Relaxed structures: MgZn2Se3

One point defect at a time was put into MgZn2Se3: Mg vacancy; Zn-on-Mg antisite; Mg interstitial. The perfect cell has 24 atoms. Its lattice was held, and the atoms relaxed.

A neutral Mg vacancy in MgZn2Se3 (P3m1), 24-atom cell, spin-polarized, relaxed in r2SCAN (VASP):
{"group": "P3m1", "cell": {"a": 8.133, "c": 9.99}, "sites": [["Mg", "3d", 0.5005, 0.0009, 0.8352], ["Se", "1a", 0, 0, 0.584], ["Se", "1b", "1/3", "2/3", 0.9284], ["Se", "1c", "2/3", "1/3", 0.2467], ["Se", "3d", 0.0005, 0.5002, 0.5748], ["Se", "3d", 0.1656, 0.3313, 0.2513], ["Se", "3d", 0.3187, 0.1593, 0.9222], ["Zn", "1b", "1/3", "2/3", 0.174], ["Zn", "1c", "2/3", "1/3", 0.4943], ["Zn", "3d", 0.1624, 0.3248, 0.4991], ["Zn", "3d", 0.3316, 0.1658, 0.1642]]}

A neutral Mg vacancy in MgZn2Se3 (P3m1), 24-atom cell, spin-polarized, relaxed in PBEsol (VASP):
{"group": "P3m1", "cell": {"a": 8.096, "c": 9.977}, "sites": [["Mg", "3d", 0.5027, 0.0054, 0.8373], ["Se", "1a", 0, 0, 0.5867], ["Se", "1b", "1/3", "2/3", 0.9303], ["Se", "1c", "2/3", "1/3", 0.244], ["Se", "3d", 0.1654, 0.3308, 0.2521], ["Se", "3d", 0.3045, 0.1522, 0.921], ["Se", "3d", 0.5001, 0.0001, 0.5747], ["Zn", "1b", "1/3", "2/3", 0.1751], ["Zn", "1c", "2/3", "1/3", 0.492], ["Zn", "3d", 0.1623, 0.3246, 0.4997], ["Zn", "3d", 0.3306, 0.1653, 0.1617]]}

A neutral Zn-on-Mg antisite in MgZn2Se3 (P3m1), 24-atom cell, relaxed in r2SCAN (VASP):
{"group": "P3m1", "cell": {"a": 8.133, "c": 9.99}, "sites": [["Mg", "3d", 0.3342, 0.1671, 0.8328], ["Se", "1a", 0, 0, 0.2452], ["Se", "1b", "1/3", "2/3", 0.5847], ["Se", "1c", "2/3", "1/3", 0.9275], ["Se", "3d", 0.0013, 0.5007, 0.2515], ["Se", "3d", 0.1707, 0.3415, 0.922], ["Se", "3d", 0.3324, 0.1662, 0.575], ["Zn", "1a", 0, 0, 0.4917], ["Zn", "1b", "1/3", "2/3", 0.8341], ["Zn", "1c", "2/3", "1/3", 0.1739], ["Zn", "3d", 0.0016, 0.5008, 0.4977], ["Zn", "3d", 0.1679, 0.3357, 0.1686]]}

A neutral Zn-on-Mg antisite in MgZn2Se3 (P3m1), 24-atom cell, relaxed in PBEsol (VASP):
{"group": "P3m1", "cell": {"a": 8.096, "c": 9.977}, "sites": [["Mg", "3d", 0.001, 0.5005, 0.8321], ["Se", "1a", 0, 0, 0.5853], ["Se", "1b", "1/3", "2/3", 0.9298], ["Se", "1c", "2/3", "1/3", 0.2448], ["Se", "3d", 0.1658, 0.3316, 0.2518], ["Se", "3d", 0.3241, 0.162, 0.9229], ["Se", "3d", 0.5005, 0.001, 0.5736], ["Zn", "1a", 0, 0, 0.834], ["Zn", "1b", "1/3", "2/3", 0.1755], ["Zn", "1c", "2/3", "1/3", 0.4908], ["Zn", "3d", 0.1655, 0.3309, 0.4976], ["Zn", "3d", 0.331, 0.1655, 0.1686]]}

A neutral Mg interstitial in MgZn2Se3 (P3m1), 24-atom cell, relaxed in r2SCAN (VASP):
25
Lattice="4.0664 -7.0433 0 -8.1329 0 0 0 0 -9.9896" pbc="T T T"
Se -3.985 -4.648 -9.324
Se 0.092 -4.611 -9.238
Se -6.002 -1.117 -9.244
Se -1.914 -1.136 -9.238
Mg -1.956 -5.781 -8.412
Mg 2.128 -5.815 -8.42
Mg -3.951 -2.325 -8.412
Mg 0.104 -2.288 -8.329
Se 2.068 -5.849 -5.856
Se -2.03 -5.722 -5.891
Se -3.937 -2.418 -5.891
Se 0.033 -2.329 -5.794
Zn -4.055 -6.885 -5.021
Zn -5.957 -3.591 -5.021
Zn -1.961 -3.48 -4.99
Mg -4.069 -0.001 -4.923
Zn -6.199 -1.231 -4.158
Se -4.027 -6.955 -2.491
Se -6.004 -3.532 -2.491
Se -1.927 -3.46 -2.531
Se 0.189 -6.934 -2.356
Zn -3.956 -4.632 -1.749
Zn 0.098 -4.61 -1.672
Zn -5.938 -1.081 -1.678
Zn -1.91 -1.132 -1.672

A neutral Mg interstitial in MgZn2Se3 (P3m1), 24-atom cell, relaxed in PBEsol (VASP):
25
Lattice="4.048 -7.0113 0 -8.096 0 0 0 0 -9.9767" pbc="T T T"
Se -3.962 -4.625 -9.34
Se 0.08 -4.603 -9.255
Se -1.922 -1.134 -9.255
Se -5.989 -1.121 -9.204
Mg -1.956 -5.753 -8.375
Mg 2.121 -5.787 -8.43
Mg -3.937 -2.323 -8.375
Mg 0.074 -2.294 -8.31
Se 2.158 -5.765 -5.869
Se -1.996 -5.712 -5.848
Se -3.921 -2.378 -5.848
Se 0.028 -2.321 -5.775
Zn -4.01 -6.913 -4.997
Mg 0.121 -6.941 -4.965
Zn -5.968 -3.522 -4.997
Zn -1.955 -3.466 -4.98
Zn -6.06 -1.162 -4.138
Se -4.021 -6.944 -2.489
Se -6 -3.516 -2.489
Se -1.933 -3.453 -2.538
Se 0.128 -6.937 -2.376
Zn -3.949 -4.617 -1.77
Zn 0.069 -4.612 -1.691
Zn -1.936 -1.14 -1.691
Zn -5.984 -1.118 -1.627
